Si5CGe4 (Cm)

The starting structure is that of Ge (Fd-3m), with 1/2 of the Ge replaced by Si and 1/10 of the Ge replaced by C in one ordered arrangement.

We optimised the atoms and lattice with plane-wave PBEsol in our DFT code, keeping the symmetry. For comparison we relaxed it with the machine-learned potential PET-MAD-S 1.6.

Computing times, on virtual CPUs of a shared AMD EPYC server
Method | k-points | One run
PBEsol (our DFT code) | 8×6×3 | 70 s on 1 CPU
r2SCAN (VASP) | 8×6×3 | not given
HSE06 (our DFT code) | 8×6×3 | 99 s on 4 CPUs
PET-MAD-S 1.6 | n/a | under 1 s on 1 CPU
One run is the wall time to compute the 10-atom cell from scratch, at fixed geometry with those k-points, plus any analysis of its bands, orbitals and charges, which differs between methods.

The formation energy's elemental references include diamond-cubic C. The hardness isn't simulated, but is estimated as 0.151 times the shear modulus, by Teter's empirical rule. In tests on known covalent crystals, that was typically within 20% of the measured hardness, and at times 50% off. It leaves out the hardening of real samples by alloying, dopants and other defects. The density of states is a broadened average over interpolated bands, and can be 20% or more from the value at the Fermi level itself.

Property | PBEsol | PET-MAD-S 1.6
Formation energy (eV/atom) | 0.184 | 0.188
Volume per atom (Å³) | 18.72 | 18.82
Bulk modulus (GPa) | 93 | 92
Vickers hardness estimate (GPa) | 9.5 | 9.2
Density of states at E_F (states/eV per atom) | 0.05 | n/a

It has no band gap in PBEsol, and the states at the Fermi level are mainly Si p and Ge p.

At 0 K, PBEsol finds no imaginary vibration at the zone centre. In PBEsol it is unstable against its elements.

The crystal is monoclinic (Cm). Its primitive cell in POSCAR format:
Si5CGe4
1.0
0 3.7281 0
1.4382 0 -5.1064
-9.826 -1.8641 -0.0334
C Si Ge
1 5 4
Direct
0.701 0.4491 0.402
0.2026 0.2696 0.4051
0.2927 0.0526 0.5854
0.8923 0.633 0.7846
0.3994 0.3815 0.7987
0.5045 0.2558 0.009
0.9977 0.9799 0.9954
0.11 0.8709 0.2199
0.6151 0.5887 0.2302
0.7848 0.7689 0.5696